Zr4MoNi (F-43m)

The starting structure is Materials Project mp-1215917.

VASP relaxed the atoms and the lattice in PBE, with PBE PAW potentials (Ni_pv, Zr_sv, Mo_pv), a 520 eV cutoff, Gaussian smearing of 0.1 eV and 4×4×4 k-points along the computed cell's own vectors. The spins are collinear and spin–orbit coupling is left out, so no moment has an orbital part. An atom's moment is the part within a sphere round it, so the atoms' moments needn't add up to the cell's.

Computing times, on virtual CPUs of a shared Intel Xeon server
Method | k-points | Work | Runs | Total CPU time
PBE (VASP) | 4×4×4 | 1 cell of 24 atoms, relaxed | 4 | 5.6 h
A total includes any relaxation, mostly from another method's geometry, and further runs for band edges, spin states, other properties or references, whose cells and meshes can differ.

The PBE formation energy is against the pure elements, each relaxed by the same method, and has no fitted corrections. In a test on known compounds, such values lay typically 0.05 eV per atom from measured enthalpies, and over 0.18 in one case of ten. It doesn't show whether the crystal is stable against other compounds.

The crystal is cubic (F-43m). Its 24-atom cell in JSON:
{"lattice_angstrom": [[0.0, 6.2073, 6.2073], [6.2073, 0.0, 6.2073], [6.2073, 6.2073, 0.0]], "species": ["Ni", "Ni", "Ni", "Ni", "Zr", "Zr", "Zr", "Zr", "Zr", "Zr", "Zr", "Zr", "Zr", "Zr", "Zr", "Zr", "Zr", "Zr", "Zr", "Zr", "Mo", "Mo", "Mo", "Mo"], "fractional": [[0.3911, 0.3911, 0.3911], [0.3911, 0.3911, 0.8267], [0.8267, 0.3911, 0.3911], [0.3911, 0.8267, 0.3911], [0.6018, 0.6018, 0.6018], [0.6018, 0.6018, 0.1945], [0.1945, 0.6018, 0.6018], [0.6018, 0.1945, 0.6018], [0.0472, 0.0472, 0.4528], [0.4528, 0.4528, 0.0472], [0.4528, 0.0472, 0.0472], [0.0472, 0.4528, 0.4528], [0.4528, 0.0472, 0.4528], [0.0472, 0.4528, 0.0472], [0.1845, 0.1845, 0.8155], [0.8155, 0.8155, 0.1845], [0.8155, 0.1845, 0.1845], [0.1845, 0.8155, 0.8155], [0.8155, 0.1845, 0.8155], [0.1845, 0.8155, 0.1845], [0.8325, 0.8325, 0.8325], [0.8325, 0.8325, 0.5024], [0.5024, 0.8325, 0.8325], [0.8325, 0.5024, 0.8325]]}

Spin moments in μB, in the same order of atoms:
PBE: 0.00 0.00 0.00 0.00 0.00 0.00 0.00 0.00 0.00 0.00 0.00 0.00 0.00 0.00 0.00 0.00 0.00 0.00 0.00 0.00 0.00 0.00 0.00 0.00

Property | Method and value
Net spin moment of the 24-atom cell | PBE gives 0.00 μB
Formation energy | PBE gives −0.203 eV/atom
Volume | PBE gives 19.93 Å³ per atom

In PBE the state given has no atom with a moment of 0.1 μB or more, and no gap or one of under 0.1 eV. Its spins started with sizes of 1.5 μB on Ni. The crystal was first relaxed from a start with parallel spins, and two other patterns of signs were then tried at that geometry. Both ended with much the same moments as the first. An order that wasn't tried may lie lower. The relaxation kept the symmetry of the atoms and their starting spins. Any distortions of under 0.02 Å were then averaged out.